Computed properties of Ti6PdCd (Pm-3)

This crystal was modelled from Ti6PdIn (Pm-3) by replacing In by Cd.

Method
Our DFT code relaxed the cell in r2SCAN, with our DFT code's soft PAW datasets, plane waves to 500 eV, Gaussian smearing of 0.1 eV. A copy was also relaxed with the hybrid HSE06 (our DFT code) and PBEsol (our DFT code).

Computing times, on virtual CPUs of a shared AMD EPYC server
Method | k-points | One run
r2SCAN (our DFT code) | 8×8×8 | 48 s on 1 CPU
PBEsol (our DFT code) | 8×8×8 | 30 s on 1 CPU
SCAN+rVV10 (VASP) | 8×8×8 | not given
HISS (our DFT code) | 7×7×7 | 73 s on 8 CPUs
HSE06 (our DFT code) | 7×7×7 | 70 s on 8 CPUs
One run is the wall time to compute the 8-atom cell from scratch, at fixed geometry with those k-points, plus any analysis of its bands, orbitals and charges, which differs between methods.

The resistivity is only the part that phonons cause in a perfect, ordered crystal, by the Boltzmann equation with harmonic phonons and no thermal expansion. In tests, half of 74 compounds measured 1.1 to 2 times r2SCAN's value, or 1.2 to 2.1 times PBEsol's, in part from their defects. A quarter measured more, carbides often several times as much, and a few about a third less than was computed. With a mean free path under about 3 nm a real metal's resistivity begins to saturate. That is left out, and may be why PBEsol puts titanium's and vanadium's about 25% high. Vanadium's is 60% high in r2SCAN, which makes its coupling too strong. HSE06 tends to make a metal's bands too wide and its moments too large, so a GGA is often nearer to measurement.

Structure
The crystal is cubic (Pm-3). Its primitive cell in extended XYZ format, in Å:
8
Lattice="5.1149 0 0 0 5.1149 0 0 0 5.1149" pbc="T T T"
Ti 1.243 0 2.557
Ti 3.872 0 2.557
Ti 2.557 1.243 0
Ti 2.557 3.872 0
Ti 0 2.557 1.243
Ti 0 2.557 3.872
Pd 0 0 0
Cd 2.557 2.557 2.557

Properties
Property | r2SCAN | HSE06 | PBEsol
Formation energy (eV/atom) | −0.162 | −0.140 | −0.191
Volume per atom (Å³) | 16.73 | 16.65 | 16.25
Resistivity from phonons at 300 K (mean over directions), in μΩ cm | 67.5 | n/a | 56.6
Bulk modulus (GPa) | n/a | n/a | 133

It has no band gap in r2SCAN, and the states at the Fermi level are mainly Ti d. It has none in HISS or HSE06 either.

Stability
At 0 K, r2SCAN finds no imaginary vibration in a supercell of 64 atoms.